TaCrC2 (P-6m2)

This crystal was modelled from TaNbN2 (P3m1; itself made from TaN by substitution) by replacing Nb by Cr, then replacing N by C.

Method
We optimised the atoms and lattice with plane-wave PBE in VASP, keeping the symmetry. For comparison we relaxed it with the machine-learned potential MACE-MPA-0.

Computing times, on virtual CPUs of a shared server
Method | k-points | One run
PBE (VASP) | 14×14×7 | 64 s on 1 CPU
MACE-MPA-0 | n/a | under 1 s on 1 CPU
One run is the wall time to compute the 4-atom cell from scratch, at fixed geometry with those k-points, plus any analysis of its bands, orbitals and charges, which differs between methods.

The cell's proportions changed by 48% as it relaxed. The density of states is a broadened average over interpolated bands, and can be 20% or more from the value at the Fermi level itself. The properties listed below are for a state with no moment on Cr. The formation energy's elemental references include diamond-cubic C. The Fermi velocity is from interpolated bands, which at times puts it 10 to 20% too low.

Properties
Property | PBE | MACE-MPA-0
Formation energy (eV/atom) | −0.117 | −0.042
Volume per atom (Å³) | 11.71 | 11.60
Bulk modulus (GPa) | n/a | 168
Density of states at E_F (states/eV per atom) | 0.68 | n/a
Mean Fermi velocity (10⁵ m/s) | 3.5 | n/a

It has no band gap in PBE, and the states at the Fermi level are mainly Cr d and Ta d.

Stability
At 0 K, MACE-MPA-0 finds a vibration that is very soft or unstable.

Structure
The crystal is hexagonal, P-6m2 (No. 187), with a = 3.580 Å, c = 4.218 Å. Its sites are C 1c (1/3, 2/3, 0), 1f (2/3, 1/3, 1/2); Cr 1e (2/3, 1/3, 0); Ta 1d (1/3, 2/3, 1/2).